Crystal record: NbRh8 (I4/mmm)

The starting structure is a calculated one from the Open Quantum Materials Database.

How was it computed?
We optimised the atoms and lattice with plane-wave r2SCAN in VASP, keeping the symmetry. For comparison we relaxed it with PBEsol (VASP) and the machine-learned potential PET-OMat-S.

Computing times, on virtual CPUs of a shared AMD EPYC server
Method | k-points | One run
r2SCAN (VASP) | 9×9×9 | not given
PBEsol (VASP) | 9×9×9 | not given
rSCAN (Quantum ESPRESSO) | 9×9×9 | 9.8 min on 16 CPUs
OFR2 (VASP) | 9×9×9 | not given
PET-OMat-S | n/a | under 1 s on 1 CPU
One run is the wall time to compute the 9-atom cell from scratch, at fixed geometry with those k-points, plus any analysis of its bands, orbitals and charges, which differs between methods.

Optical values are for the mean permittivity over polarisations, from direct transitions, broadened by 0.1 eV or more, and lack excitons, local fields and phonons. They have a k-mesh of their own (12×12×12), which can leave them a few per cent off. Free electrons have Gaussian fillings of 0.2 eV here, and an assumed damping of 0.1 eV. In tests on known metals, the reflectance of orange or red light was typically 5 points off, but up to 30 in coloured ones such as copper and gold. In tests on known crystals, the index and extinction at 193 nm were typically 0.1 off, and at times 0.6.

Where are the atoms?
The crystal is tetragonal (I4/mmm). Its primitive cell in extended XYZ format, in Å:
9
Lattice="-4.0746 4.0746 1.9173 4.0746 -4.0746 1.9173 4.0746 4.0746 -1.9173" pbc="T T T"
Nb 0 0 0
Rh 2.732 2.732 0
Rh 1.343 1.343 1.917
Rh 1.343 -1.343 1.917
Rh -1.343 1.343 1.917
Rh 2.714 0 0
Rh 5.435 0 0
Rh 0 2.714 0
Rh 0 5.435 0

What does the calculation predict?
Property | r2SCAN | PBEsol | PET-OMat-S
Formation energy (eV/atom) | −0.240 | −0.219 | −0.204
Volume per atom (Å³) | 14.15 | 13.86 | 14.45
Reflectance at 589 nm (%) | 67.8 | 68.4 | n/a
Refractive index at 589 nm | 3.42 | 3.54 | n/a
Extinction coefficient at 193 nm | 2.25 | 2.22 | n/a
Bulk modulus (GPa) | n/a | n/a | 236

It has no band gap in r2SCAN, and the states at the Fermi level are mainly Rh d.

What has been measured?
A sample of this composition has been made, with a cell that fits Fm-3m (Ritter et al., 1964).

What is known of its stability?
At 0 K, PET-OMat-S finds no imaginary vibration in a supercell of 72 atoms.